Triclinic Al2In4As5P from first principles

Al2In4As5P was derived from InAs (F-43m) by replacing 16.7% of the As by P in an ordered pattern, then replacing 33.3% of the In by Al in an ordered pattern.

We optimised the atoms and lattice with plane-wave PBE in our DFT code. For comparison we relaxed it with the machine-learned potential PET-OMat-S.

Computing times, on virtual CPUs of a shared Intel Xeon (Granite Rapids) server
Method | k-points | One run
PBE (our DFT code) | 4×4×4 | 5.1 min on 1 CPU
MS2 (VASP) | 4×4×4 | not given
PET-OMat-S | n/a | under 1 s on 1 CPU
One run is the wall time to compute the 12-atom cell from scratch, at fixed geometry with those k-points, plus any analysis of its bands, orbitals and charges, which differs between methods.

The formation energy's elemental references include orthorhombic P.

data_Al2In4As5P
_symmetry_space_group_name_H-M 'P1'
_symmetry_Int_Tables_number 1
_cell_length_a 7.322
_cell_length_b 7.324
_cell_length_c 7.327
_cell_angle_alpha 60.1
_cell_angle_beta 70.69
_cell_angle_gamma 80.56
loop_
_atom_site_label
_atom_site_fract_x
_atom_site_fract_y
_atom_site_fract_z
P1 0.9929 0.9794 0.0045
As1 0.0148 0.3534 0.3127
As2 0.991 0.6682 0.6838
As3 0.5164 0.6505 0.1631
As4 0.493 0.021 0.4836
As5 0.4914 0.3287 0.8529
In1 0.3669 0.991 0.8819
Al1 0.3763 0.3401 0.2047
In2 0.3749 0.6675 0.5402
Al2 0.8789 0.6703 0.0427
In3 0.8774 0.0071 0.3644
In4 0.8762 0.3229 0.7155

Band gap (eV): PBE gives 0.35
Formation energy (eV/atom): PBE gives −0.324, PET-OMat-S gives −0.317
Volume per atom (Å³): PBE gives 26.79, PET-OMat-S gives 26.84
Bulk modulus (GPa): PBE gives 56, PET-OMat-S gives 56

In PBE the gap is direct in this ordered cell; the valence edge is mainly As p; the conduction edge is mainly In s and As s. MS2 in the program VASP disagrees on the band gap, giving 0.78 eV. The tight-binding model GFN1-xTB has no result, as it failed a test of convergence.

At 0 K, PBE finds no imaginary vibration at the zone centre. Its PBE energy of mixing from In6As5P and Al6As5P in the Cm structure is +6 meV/atom.